Relaxed structures: Ge2Sb2Te5

One point defect at a time was put into Ge2Sb2Te5: Sb vacancy; Ge-on-Sb antisite; Ge interstitial. The perfect cell has 36 atoms. Its lattice was held, and the atoms relaxed.

A neutral Sb vacancy in Ge2Sb2Te5 (P-3m1), 36-atom cell, relaxed in rVV10:
{"group": "P3m1", "cell": {"a": 8.701, "c": 17.356}, "sites": [["Ge", "1b", "1/3", "2/3", 0.0933], ["Ge", "1c", "2/3", "1/3", 0.8845], ["Ge", "3d", 0.1623, 0.3247, 0.8885], ["Ge", "3d", 0.3371, 0.1685, 0.1], ["Sb", "1a", 0, 0, 0.3171], ["Sb", "3d", 0.0037, 0.5019, 0.3248], ["Sb", "3d", 0.0112, 0.5056, 0.6662], ["Te", "1a", 0, 0, 0.0056], ["Te", "1b", "1/3", "2/3", 0.4281], ["Te", "1b", "1/3", "2/3", 0.801], ["Te", "1c", "2/3", "1/3", 0.2093], ["Te", "1c", "2/3", "1/3", 0.5749], ["Te", "3d", 0.0003, 0.5001, 0.0073], ["Te", "3d", 0.1598, 0.3196, 0.5803], ["Te", "3d", 0.1667, 0.3333, 0.2089], ["Te", "3d", 0.3316, 0.1658, 0.4247], ["Te", "3d", 0.3317, 0.1658, 0.8008]]}

A neutral Ge-on-Sb antisite in Ge2Sb2Te5 (P-3m1), 36-atom cell, relaxed in rVV10:
{"group": "P3m1", "cell": {"a": 8.701, "c": 17.356}, "sites": [["Ge", "1a", 0, 0, 0.6749], ["Ge", "1b", "1/3", "2/3", 0.0896], ["Ge", "1c", "2/3", "1/3", 0.8851], ["Ge", "3d", 0.1651, 0.3303, 0.8971], ["Ge", "3d", 0.3341, 0.167, 0.1032], ["Sb", "1a", 0, 0, 0.3124], ["Sb", "3d", 0.0019, 0.501, 0.6783], ["Sb", "3d", 0.5, 0.0001, 0.3227], ["Te", "1a", 0, 0, 0.0016], ["Te", "1b", "1/3", "2/3", 0.4224], ["Te", "1b", "1/3", "2/3", 0.8002], ["Te", "1c", "2/3", "1/3", 0.203], ["Te", "1c", "2/3", "1/3", 0.58], ["Te", "3d", 0.0011, 0.5006, 0.0022], ["Te", "3d", 0.1623, 0.3246, 0.583], ["Te", "3d", 0.1663, 0.3326, 0.2031], ["Te", "3d", 0.3305, 0.1652, 0.8001], ["Te", "3d", 0.3314, 0.1657, 0.4206]]}

A neutral Ge interstitial in Ge2Sb2Te5 (P-3m1), 36-atom cell, relaxed in rVV10:
{"group": "P-3m1", "cell": {"a": 8.701, "c": 17.356}, "sites": [["Ge", "1b", 0, 0, 0.5], ["Ge", "2d", "1/3", "2/3", 0.0948], ["Ge", "6i", 0.1676, 0.3352, 0.9013], ["Sb", "2c", 0, 0, 0.3006], ["Sb", "6i", 0.0064, 0.5032, 0.3114], ["Te", "1a", 0, 0, 0], ["Te", "2d", "1/3", "2/3", 0.413], ["Te", "2d", "1/3", "2/3", 0.8054], ["Te", "3e", 0, 0.5, 0], ["Te", "6i", 0.1675, 0.335, 0.1951], ["Te", "6i", 0.1684, 0.3367, 0.5908]]}
